Relaxed structures: CdSnPSb

Films of CdSnPSb with (11-20) faces were cut to different thicknesses. Each has the bulk's composition, and bare surfaces. Indices refer to the conventional cell of the ordered crystal (R3m). The in-plane lattice was held at the bulk's, and all atoms relaxed.

CdSnPSb (R3m), relaxed in PBE (VASP):
{"group": "R3m", "cell": {"a": 4.43, "c": 21.907}, "sites": [["Cd", "3a", 0, 0, 0.4828], ["P", "3a", 0, 0, 0.1298], ["Sb", "3a", 0, 0, 0.6219], ["Sn", "3a", 0, 0, 0.0155]]}

The (11-20) surface of CdSnPSb (R3m), 4.4 Å film, relaxed in PBE (VASP):
8
Lattice="7.7382 0.0142 0 -2.5498 7.2375 0 0 0 15.1864" pbc="T T F"
P 4.06 2.553 6.224
Sb -1.074 6.241 6.239
Sn 6.079 3.617 7.134
Cd 3.883 0.287 7.372
Cd 2.608 3.905 7.814
Sn 4.804 7.235 8.053
Sb 0.201 2.622 8.947
P 2.785 6.172 8.963

The (11-20) surface of CdSnPSb (R3m), 6.6 Å film, relaxed in PBE (VASP):
12
Lattice="7.7382 0.0142 0 -2.5498 7.2375 0 0 0 17.3729" pbc="T T F"
Sb -1.311 6.421 6.162
P 3.91 2.703 6.295
Sn 6.085 3.689 6.779
Cd 3.852 0.204 6.973
Sb 0.275 2.61 8.686
Cd 3.154 3.571 8.686
P 2.699 6.148 8.686
Sn 5.097 6.967 8.686
Cd 3.852 0.204 10.4
Sn 6.085 3.689 10.594
P 3.91 2.703 11.078
Sb -1.311 6.421 11.211

The (11-20) surface of CdSnPSb (R3m), 8.7 Å film, relaxed in PBE (VASP):
16
Lattice="7.7382 0.0142 0 -2.5498 7.2375 0 0 0 19.5593" pbc="T T F"
P 3.88 2.689 6.234
Sb -1.304 6.408 6.158
Sn 6.015 3.694 6.83
Cd 3.806 0.264 7.095
Cd 3.073 3.641 8.564
Sn 5.016 7.064 8.563
Sb 0.199 2.672 8.684
P 2.664 6.2 8.768
P 3.939 2.582 10.792
Sb -1.075 6.291 10.875
Cd 4.348 0.022 10.995
Sn 6.29 3.445 10.997
Cd 2.531 3.883 12.464
Sn 7.289 0.075 12.729
P 2.605 6.308 13.325
Sb -0.03 2.789 13.401
